Cubic CdRhNiTl from first principles

CdRhNiTl was derived from MgRhNiIn (F-43m) by replacing Mg by Cd, then replacing In by Tl.

Method
Structure relaxed by r2SCAN in our DFT code. Also run on that structure: RPA@r2SCAN (VASP). Relaxed separately: the hybrid HSE06 (our DFT code).

Computing times, on virtual CPUs of a shared AMD EPYC server
Method | k-points | One run
r2SCAN (our DFT code) | 10×10×10 | 32 s on 1 CPU
rSCAN (GPAW) | 10×10×10 | not given
rMS-RPBEl (VASP) | 10×10×10 | not given
HSE06 (our DFT code) | 8×8×8 | 38 s on 4 CPUs
HISS (our DFT code) | 8×8×8 | 56 s on 4 CPUs
RPA@r2SCAN (VASP) | n/a | not given
One run is the wall time to compute the 4-atom cell from scratch, at fixed geometry with those k-points, plus any analysis of its bands, orbitals and charges, which differs between methods. The RPA's time for a cell covers about twenty starts of its program, on the primitive cell and several k-meshes, which count as one run.

A machine-learned potential finds that this structure, once disturbed, distorts and gains at least 6 meV per atom. The properties listed below are for a state with no moment on Ni. The RPA's numerical error is about 5 meV per atom in a crystal with a clear gap and 15 in one without, or at times three times that, so it doesn't resolve smaller differences. Its formation energies count from magnetic elements whose own energies can be 0.1 to 0.2 eV per atom off. HSE06 tends to make a metal's bands too wide and its moments too large, so a GGA is often nearer to measurement. The density of states is a broadened average over interpolated bands, and can be 20% or more from the value at the Fermi level itself.

Properties
Property | r2SCAN | HSE06 | RPA@r2SCAN
Formation energy (eV/atom) | 0.074 | −0.033 | 0.021
Volume per atom (Å³) | 16.21 | 16.18 | n/a
Density of states at E_F (states/eV per atom) | 0.62 | 0.49 | n/a
Highest phonon at Γ (cm⁻¹) | 173 | 173 | n/a

It has no band gap in r2SCAN, and the states at the Fermi level are mainly Ni d and Rh d. It has none in HSE06 or HISS either.

Stability
At 0 K, r2SCAN finds no imaginary vibration at the zone centre, though PBEsol in our DFT code finds it unstable against strain. In r2SCAN it is unstable against its elements.

Structure
data_CdRhNiTl
_symmetry_space_group_name_H-M 'F-43m'
_symmetry_Int_Tables_number 216
_cell_length_a 6.377
_cell_length_b 6.377
_cell_length_c 6.377
_cell_angle_alpha 90
_cell_angle_beta 90
_cell_angle_gamma 90
loop_
_atom_site_label
_atom_site_fract_x
_atom_site_fract_y
_atom_site_fract_z
Cd1 0 0 0
Ni1 0.25 0.25 0.25
Rh1 0.25 0.25 0.75
Tl1 0 0 0.5